Relaxed structures: Cu4SSe

In Cu4SSe, every Cu atom was replaced by Na or Au. Each began in the structure of Cu4SSe, and the atoms and the lattice relaxed within its symmetry.

Cu4SSe (Amm2), relaxed in PBE (GPAW):
{"group": "Amm2", "cell": {"a": 7.269, "b": 4.044, "c": 7.304}, "sites": [["Cu", "2a", 0, 0, 0.994], ["Cu", "2b", 0.5, 0, 0.0115], ["Cu", "4c", 0.2446, 0, 0.4943], ["S", "2a", 0, 0, 0.3207], ["Se", "2b", 0.5, 0, 0.6851]]}

Au4SSe (Amm2), unstable to distortion according to a learned potential, relaxed in PBE (GPAW) (doubtful):
{"group": "Amm2", "cell": {"a": 7.422, "b": 4.653, "c": 8.896}, "sites": [["Au", "2a", 0, 0, 0.9101], ["Au", "2b", 0.5, 0, 0.0674], ["Au", "4c", 0.2452, 0, 0.5028], ["S", "2a", 0, 0, 0.331], ["Se", "2b", 0.5, 0, 0.6858]]}
